Relaxed structures from a DFT study of Ru on Ga's site in GaAs (F-43m)

They can include metastable forms, forms that only their symmetry keeps from distorting, and reference structures, such as a clean host or a free molecule. Many lattices were held, and may come from another functional.

A supercell with the defect (32 As, 31 Ga and 1 Ru atoms, charge +1), relaxed in r2SCAN:
64
Lattice="0 11.3437 0 -11.3437 0 0 0 0 11.3437" pbc="T T T"
Ga -5.672 -0.001 0
Ru 0 -0.001 0
Ga -2.836 2.836 0.027
Ga -5.672 5.671 0
Ga 0 5.671 0
Ga -8.507 8.507 0.027
As -9.972 1.371 1.372
As -4.262 1.419 1.419
As -7.097 4.246 1.421
As -1.419 4.261 1.419
As -9.925 7.081 1.419
As -4.247 7.096 1.421
As -7.082 9.924 1.419
As -1.372 9.971 1.372
Ga -2.836 0.026 2.836
Ga -5.673 2.839 2.839
Ga -0.027 2.836 2.836
Ga -8.505 5.67 2.839
Ga -2.839 5.673 2.839
Ga -11.317 8.507 2.837
Ga -5.67 8.504 2.839
Ga -8.507 11.317 2.836
As -7.097 1.42 4.247
As -9.923 4.246 4.247
As -1.421 7.096 4.247
As -4.247 9.923 4.247
As -1.419 1.419 4.262
As -4.256 4.255 4.256
As -7.088 7.088 4.256
As -9.925 9.924 4.262
Ga -5.672 -0.001 5.672
Ga 0 -0.001 5.672
Ga -8.505 2.839 5.67
Ga -2.839 2.839 5.674
Ga -5.672 5.671 5.672
Ga 0 5.671 5.672
Ga -8.505 8.504 5.673
Ga -2.839 8.504 5.67
As -9.925 1.419 7.082
As -4.247 1.42 7.097
As -1.42 4.246 7.097
As -7.088 4.255 7.088
As -9.923 7.097 7.097
As -4.256 7.088 7.088
As -7.097 9.923 7.097
As -1.419 9.924 7.082
Ga -8.507 0.026 8.507
Ga -11.317 2.836 8.508
Ga -5.67 2.839 8.505
Ga -8.505 5.673 8.505
Ga -2.839 5.67 8.505
Ga -5.673 8.504 8.505
Ga -0.027 8.507 8.507
Ga -2.836 11.317 8.508
As -7.082 1.419 9.925
As -4.247 4.246 9.923
As -9.925 4.261 9.925
As -7.097 7.097 9.923
As -1.419 7.081 9.925
As -4.262 9.924 9.925
As -1.372 1.371 9.972
As -9.972 9.971 9.972
Ga -8.508 2.836 11.317
Ga -2.837 8.507 11.317

A supercell with the defect (108 As, 107 Ga and 1 Ru atoms, charge +1), relaxed in r2SCAN:
216
Lattice="0 17.0155 0 -17.0155 0 0 0 0 17.0155" pbc="T T T"
Ga -11.336 0 0
Ga -5.679 0 0
Ru 0 0 0
Ga -8.508 2.837 0
Ga -2.835 2.835 0.026
Ga -5.667 5.667 0.005
Ga 0 5.679 0
Ga -14.179 8.508 0
Ga -8.508 8.508 0
Ga -2.836 8.508 0
Ga -11.348 11.349 0.005
Ga 0 11.336 0
Ga -14.18 14.18 0.026
Ga -8.508 14.179 0
As -15.646 1.37 1.37
As -9.924 1.418 1.418
As -4.264 1.42 1.42
As -12.772 4.243 1.42
As -7.092 4.254 1.418
As -1.42 4.264 1.42
As -15.598 7.092 1.418
As -9.93 7.086 1.417
As -4.254 7.091 1.418
As -12.761 9.924 1.418
As -7.086 9.93 1.417
As -1.418 9.924 1.418
As -15.596 12.752 1.42
As -9.924 12.761 1.418
As -4.244 12.772 1.42
As -12.752 15.596 1.42
As -7.092 15.597 1.418
As -1.37 15.646 1.37
Ga -8.508 0 2.836
Ga -2.835 0.026 2.835
Ga -11.343 2.833 2.833
Ga -5.679 2.843 2.843
Ga -0.026 2.835 2.835
Ga -14.182 5.673 2.833
Ga -8.509 5.673 2.836
Ga -2.843 5.679 2.843
Ga -11.343 8.506 2.836
Ga -5.673 8.509 2.836
Ga 0 8.508 2.836
Ga -14.172 11.336 2.843
Ga -8.506 11.343 2.836
Ga -2.833 11.343 2.833
Ga -16.99 14.18 2.835
Ga -11.336 14.173 2.843
Ga -5.672 14.182 2.833
Ga -14.18 16.99 2.835
As -12.772 1.42 4.244
As -15.596 4.243 4.244
As -1.42 12.772 4.244
As -4.244 15.596 4.244
As -7.092 1.418 4.254
As -1.42 1.42 4.264
As -9.928 4.252 4.253
As -4.256 4.256 4.256
As -12.763 7.087 4.253
As -7.091 7.091 4.254
As -1.418 7.091 4.254
As -15.598 9.924 4.254
As -9.925 9.925 4.254
As -4.253 9.928 4.253
As -12.76 12.759 4.256
As -7.087 12.763 4.253
As -15.596 15.596 4.264
As -9.924 15.598 4.254
Ga -5.667 0.006 5.667
Ga 0 0 5.679
Ga -14.182 2.833 5.672
Ga -8.509 2.836 5.673
Ga -2.843 2.843 5.679
Ga -11.344 5.672 5.671
Ga -5.674 5.675 5.674
Ga -0.005 5.667 5.667
Ga -14.179 8.506 5.673
Ga -8.508 8.508 5.673
Ga -2.836 8.509 5.673
Ga -17.01 11.349 5.667
Ga -11.341 11.341 5.674
Ga -5.671 11.344 5.671
Ga -14.172 14.173 5.679
Ga -8.506 14.179 5.673
Ga -2.833 14.182 5.672
Ga -11.348 17.01 5.667
As -15.598 1.418 7.092
As -9.93 1.417 7.086
As -4.254 1.418 7.092
As -12.763 4.252 7.087
As -7.091 4.253 7.091
As -1.418 4.254 7.092
As -15.599 7.086 7.086
As -9.926 7.089 7.09
As -4.254 7.091 7.091
As -12.762 9.925 7.091
As -7.09 9.926 7.09
As -1.417 9.93 7.086
As -15.598 12.761 7.092
As -9.925 12.762 7.091
As -4.253 12.763 7.087
As -12.761 15.598 7.092
As -7.086 15.599 7.086
As -1.418 15.597 7.092
Ga -14.179 0 8.508
Ga -8.508 0 8.508
Ga -2.836 0 8.508
Ga -11.343 2.836 8.506
Ga -5.673 2.836 8.509
Ga 0 2.837 8.508
Ga -14.179 5.673 8.506
Ga -8.508 5.673 8.508
Ga -2.836 5.673 8.509
Ga -11.343 8.508 8.508
Ga -5.673 8.508 8.508
Ga 0 8.508 8.508
Ga -14.179 11.343 8.509
Ga -8.508 11.343 8.508
Ga -2.836 11.343 8.506
Ga -11.343 14.179 8.509
Ga -5.673 14.179 8.506
Ga 0 14.179 8.508
As -12.761 1.418 9.924
As -7.086 1.417 9.93
As -1.418 1.418 9.924
As -15.598 4.254 9.924
As -9.925 4.253 9.925
As -4.253 4.252 9.928
As -12.762 7.091 9.925
As -7.09 7.089 9.926
As -1.417 7.086 9.93
As -15.599 9.93 9.93
As -9.926 9.926 9.926
As -4.254 9.925 9.925
As -12.763 12.763 9.928
As -7.091 12.762 9.925
As -1.418 12.761 9.924
As -15.598 15.597 9.924
As -9.93 15.599 9.93
As -4.254 15.598 9.924
Ga -11.348 0.006 11.348
Ga 0 0 11.336
Ga -14.172 2.843 11.336
Ga -8.506 2.836 11.343
Ga -2.833 2.833 11.343
Ga -17.01 5.667 11.348
Ga -11.341 5.675 11.341
Ga -5.671 5.672 11.344
Ga -14.179 8.509 11.343
Ga -8.508 8.508 11.343
Ga -2.836 8.506 11.343
Ga -11.344 11.344 11.344
Ga -5.674 11.341 11.341
Ga -0.005 11.349 11.348
Ga -14.182 14.182 11.343
Ga -8.509 14.179 11.343
Ga -2.843 14.173 11.336
Ga -5.667 17.01 11.348
As -15.596 1.42 12.752
As -9.924 1.418 12.761
As -4.244 1.42 12.772
As -1.42 4.243 12.772
As -12.76 4.256 12.76
As -7.087 4.252 12.763
As -15.598 7.091 12.761
As -9.925 7.091 12.762
As -4.253 7.087 12.763
As -12.763 9.928 12.763
As -7.091 9.925 12.762
As -1.418 9.924 12.761
As -15.596 12.772 12.772
As -9.928 12.763 12.763
As -4.256 12.759 12.76
As -12.772 15.596 12.772
As -7.092 15.598 12.761
As -1.42 15.596 12.752
Ga -14.18 0.026 14.18
Ga -8.508 0 14.179
Ga -16.99 2.835 14.18
Ga -11.336 2.843 14.172
Ga -5.672 2.833 14.182
Ga -14.172 5.679 14.172
Ga -8.506 5.673 14.179
Ga -2.833 5.673 14.182
Ga -11.343 8.509 14.179
Ga -5.673 8.506 14.179
Ga 0 8.508 14.179
Ga -14.182 11.343 14.182
Ga -8.509 11.343 14.179
Ga -2.843 11.336 14.172
Ga -11.343 14.182 14.182
Ga -5.679 14.173 14.172
Ga -0.026 14.18 14.18
Ga -2.835 16.99 14.18
As -12.752 1.42 15.596
As -7.092 1.418 15.598
As -1.37 1.37 15.646
As -4.244 4.243 15.596
As -15.596 4.264 15.596
As -9.924 4.254 15.598
As -12.761 7.091 15.598
As -7.086 7.086 15.599
As -1.418 7.092 15.598
As -15.598 9.924 15.598
As -9.93 9.93 15.599
As -4.254 9.924 15.598
As -12.772 12.772 15.596
As -7.092 12.761 15.598
As -1.42 12.752 15.596
As -15.646 15.646 15.646
As -9.924 15.597 15.598
As -4.264 15.596 15.596
Ga -14.18 2.835 16.989
Ga -11.348 5.667 17.01
Ga -5.667 11.349 17.01
Ga -2.835 14.18 16.989

A supercell with the defect (32 As, 31 Ga and 1 Ru atoms, charge +1), relaxed in HSE06 with r2SCAN's correction to the forces for the k-mesh:
64
Lattice="0 11.3332 0 -11.3332 0 0 0 0 11.3332" pbc="T T T"
Ga -5.667 0 0
Ru 0.001 0 0
Ga -2.834 2.833 0.029
Ga -5.667 5.666 -0.001
Ga 0 5.666 0
Ga -8.5 8.499 0.03
As -9.961 1.372 1.37
As -4.258 1.417 1.418
As -7.09 4.243 1.418
As -1.418 4.259 1.418
As -9.916 7.075 1.418
As -4.242 7.091 1.418
As -7.074 9.916 1.418
As -1.37 9.963 1.37
Ga -2.833 0.026 2.833
Ga -5.669 2.836 2.836
Ga -0.03 2.833 2.834
Ga -8.497 5.664 2.836
Ga -2.837 5.668 2.837
Ga -11.308 8.5 2.834
Ga -5.665 8.496 2.837
Ga -8.5 11.304 2.834
As -7.091 1.419 4.241
As -9.914 4.242 4.241
As -1.418 7.091 4.242
As -4.242 9.915 4.242
As -1.418 1.417 4.258
As -4.252 4.251 4.252
As -7.082 7.082 4.252
As -9.916 9.915 4.258
Ga -5.667 0.001 5.667
Ga 0 0 5.667
Ga -8.497 2.836 5.665
Ga -2.837 2.836 5.669
Ga -5.667 5.666 5.667
Ga 0.001 5.666 5.667
Ga -8.497 8.497 5.669
Ga -2.837 8.496 5.665
As -9.915 1.418 7.074
As -4.241 1.419 7.091
As -1.418 4.243 7.09
As -7.082 4.251 7.082
As -9.914 7.092 7.091
As -4.252 7.082 7.082
As -7.09 9.916 7.09
As -1.418 9.916 7.074
Ga -8.499 0.028 8.499
Ga -11.306 2.834 8.499
Ga -5.665 2.836 8.497
Ga -8.497 5.669 8.497
Ga -2.836 5.664 8.497
Ga -5.669 8.497 8.497
Ga -0.03 8.499 8.5
Ga -2.834 11.304 8.5
As -7.074 1.418 9.915
As -4.241 4.242 9.914
As -9.915 4.259 9.915
As -7.091 7.092 9.914
As -1.418 7.075 9.916
As -4.258 9.915 9.916
As -1.37 1.372 9.961
As -9.961 9.963 9.961
Ga -8.499 2.834 11.306
Ga -2.834 8.5 11.308

A supercell with the defect (32 As, 31 Ga and 1 Ru atoms, charge +1), relaxed in PBEsol with r2SCAN's correction to the forces for the k-mesh:
64
Lattice="0 11.3667 0 -11.3667 0 0 0 0 11.3667" pbc="T T T"
Ga -5.683 0.001 -0.001
Ga -2.837 2.838 0.023
Ga -5.684 5.683 0.002
Ga 0 5.684 -0.001
Ga -8.529 8.53 0.023
Ru -0.004 11.363 0.004
As -10.005 1.361 1.36
As -4.269 1.423 1.42
As -7.113 4.254 1.424
As -1.42 4.271 1.42
As -9.944 7.098 1.42
As -4.254 7.113 1.423
As -7.095 9.947 1.42
As -1.364 10.003 1.364
Ga -2.839 0.026 2.839
Ga -5.685 2.843 2.845
Ga -0.023 2.838 2.837
Ga -8.524 5.682 2.845
Ga -2.845 5.683 2.845
Ga -11.341 8.528 2.839
Ga -5.683 8.522 2.845
Ga -8.529 11.344 2.837
As -7.112 1.423 4.255
As -1.42 1.423 4.269
As -9.943 4.255 4.255
As -4.264 4.264 4.264
As -7.102 7.103 4.264
As -1.423 7.113 4.254
As -9.944 9.947 4.268
As -4.254 9.944 4.254
Ga 0.001 0 5.683
Ga -8.522 2.844 5.683
Ga -2.845 2.843 5.685
Ga -5.684 5.683 5.684
Ga -0.003 5.683 5.684
Ga -8.524 8.521 5.685
Ga -2.845 8.522 5.683
Ga -5.684 11.364 5.684
As -9.945 1.422 7.097
As -4.255 1.423 7.112
As -7.102 4.265 7.102
As -1.424 4.254 7.113
As -9.943 7.112 7.112
As -4.264 7.103 7.103
As -7.113 9.943 7.113
As -1.42 9.947 7.095
Ga -8.529 0.024 8.529
Ga -11.343 2.837 8.529
Ga -5.683 2.844 8.522
Ga -8.522 5.683 8.522
Ga -2.845 5.682 8.524
Ga -5.685 8.521 8.524
Ga -0.023 8.53 8.528
Ga -2.837 11.344 8.529
As -7.097 1.422 9.945
As -9.945 4.27 9.945
As -4.255 4.255 9.943
As -7.112 7.112 9.943
As -1.42 7.098 9.944
As -4.269 9.947 9.944
As -1.36 1.361 10.005
As -10.005 10.006 10.005
Ga -8.529 2.837 11.343
Ga -2.839 8.528 11.341
